Relaxed structures: IrRh6Co7

The amount of Cu in IrRh6Co7 was varied, by putting it in place of one Co atom (site 7 of 7) in cells of 42 and 14 atoms. In each cell the atoms and the lattice relaxed.

IrRh6Co7 (P3m1), spin-polarized, relaxed in optB86b-vdW (VASP):
{"group": "P3m1", "cell": {"a": 2.635, "c": 29.021}, "sites": [["Co", "1b", "1/3", "2/3", 0.0353], ["Co", "1b", "1/3", "2/3", 0.3208], ["Co", "1b", "1/3", "2/3", 0.7507], ["Co", "1c", "2/3", "1/3", 0.2552], ["Co", "1c", "2/3", "1/3", 0.3869], ["Co", "1c", "2/3", "1/3", 0.53], ["Co", "1c", "2/3", "1/3", 0.9704], ["Ir", "1b", "1/3", "2/3", 0.6013], ["Rh", "1b", "1/3", "2/3", 0.1841], ["Rh", "1b", "1/3", "2/3", 0.4587], ["Rh", "1b", "1/3", "2/3", 0.899], ["Rh", "1c", "2/3", "1/3", 0.1067], ["Rh", "1c", "2/3", "1/3", 0.6796], ["Rh", "1c", "2/3", "1/3", 0.8213]]}

Cu substituting for Co (site 7 of 7) in IrRh6Co7 (P3m1), 4.76% Cu, spin-polarized, relaxed in PBEsol (our DFT code):
{"group": "P31m", "cell": {"a": 4.536, "c": 28.927}, "sites": [["Co", "1a", 0, 0, 0.4699], ["Co", "1a", 0, 0, 0.6129], ["Co", "1a", 0, 0, 0.7447], ["Co", "2b", "1/3", "2/3", 0.0294], ["Co", "2b", "1/3", "2/3", 0.4699], ["Co", "2b", "1/3", "2/3", 0.6128], ["Co", "2b", "1/3", "2/3", 0.7445], ["Co", "3c", 0, 0.3331, 0.2497], ["Co", "3c", 0, 0.3334, 0.6789], ["Co", "3c", 0, 0.3388, 0.9638], ["Cu", "1a", 0, 0, 0.03], ["Ir", "3c", 0, 0.3333, 0.3988], ["Rh", "1a", 0, 0, 0.1788], ["Rh", "1a", 0, 0, 0.3208], ["Rh", "1a", 0, 0, 0.8929], ["Rh", "2b", "1/3", "2/3", 0.1795], ["Rh", "2b", "1/3", "2/3", 0.3209], ["Rh", "2b", "1/3", "2/3", 0.8928], ["Rh", "3c", 0, 0.3333, 0.5411], ["Rh", "3c", 0, 0.3335, 0.8156], ["Rh", "3c", 0, 0.3352, 0.1022]]}

Cu substituting for Co (site 7 of 7) in IrRh6Co7 (P3m1), 14.3% Cu, spin-polarized, relaxed in PBEsol (our DFT code):
14
Lattice="2.6215 0 0 -1.3108 2.2703 0 0 0 28.9995" pbc="T T T"
Co 0 1.514 1.12
Rh 1.311 0.757 3.14
Rh 0 1.514 5.374
Co 1.311 0.757 7.429
Co 0 1.514 9.33
Co 1.311 0.757 11.238
Rh 0 1.514 13.313
Co 1.311 0.757 15.369
Ir 0 1.514 17.422
Rh 1.311 0.757 19.673
Co 0 1.514 21.729
Rh 1.311 0.757 23.765
Rh 0 1.514 25.973
Cu 1.311 0.757 28.121

Cu substituting for Co (site 7 of 7) in IrRh6Co7 (P3m1), 14.3% Cu, spin-polarized, relaxed in optB86b-vdW (VASP):
14
Lattice="2.638 0 0 -1.319 2.2846 0 0 0 29.1677" pbc="T T T"
Co 0 1.523 1.135
Rh 1.319 0.762 3.165
Rh 0 1.523 5.415
Co 1.319 0.762 7.481
Co 0 1.523 9.386
Co 1.319 0.762 11.298
Rh 0 1.523 13.384
Co 1.319 0.762 15.449
Ir 0 1.523 17.516
Rh 1.319 0.762 19.788
Co 0 1.523 21.852
Rh 1.319 0.762 23.898
Rh 0 1.523 26.12
Cu 1.319 0.762 28.288

Cu substituting for Co (site 7 of 7) in IrRh6Co7 (P3m1), 14.3% Cu, spin-polarized, relaxed in HISS (our DFT code) (doubtful):
14
Lattice="2.7117 0 0 -1.3559 2.3484 0 0 0 29.75" pbc="T T T"
Co 0 1.566 1.158
Rh 1.356 0.783 3.251
Rh 0 1.566 5.43
Co 1.356 0.783 7.534
Co 0 1.566 9.498
Co 1.356 0.783 11.544
Rh 0 1.566 13.755
Co 1.356 0.783 15.862
Ir 0 1.566 17.992
Rh 1.356 0.783 20.179
Co 0 1.566 22.274
Rh 1.356 0.783 24.42
Rh 0 1.566 26.595
Cu 1.356 0.783 28.757
